Relaxed structures: Li3Au

In Li3Au, one Li atom in 24 (next to 8 Li) was replaced by Mg or Ga. All runs used one cell of 32 atoms, in which the atoms and the lattice relaxed.

Mg substituting for Li (next to 8 Li) in Li3Au (Fm-3m), 1 in 24, relaxed in PBEsol (VASP):
{"group": "Fm-3m", "cell": {"a": 12.443}, "sites": [["Au", "8c", 0.25, 0.25, 0.25], ["Au", "24e", 0, 0, 0.254], ["Li", "4a", 0, 0, 0], ["Li", "24d", 0, 0.25, 0.25], ["Li", "32f", 0.124, 0.124, 0.124], ["Li", "32f", 0.1283, 0.1283, 0.3717], ["Mg", "4b", 0, 0, 0.5]]}

Ga substituting for Li (next to 8 Li) in Li3Au (Fm-3m), 1 in 24, relaxed in PBEsol (VASP) (doubtful):
{"group": "Fm-3m", "cell": {"a": 12.377}, "sites": [["Au", "8c", 0.25, 0.25, 0.25], ["Au", "24e", 0, 0, 0.2527], ["Ga", "4b", 0, 0, 0.5], ["Li", "4a", 0, 0, 0], ["Li", "24d", 0, 0.25, 0.25], ["Li", "32f", 0.1238, 0.1238, 0.1238], ["Li", "32f", 0.1244, 0.1244, 0.3756]]}
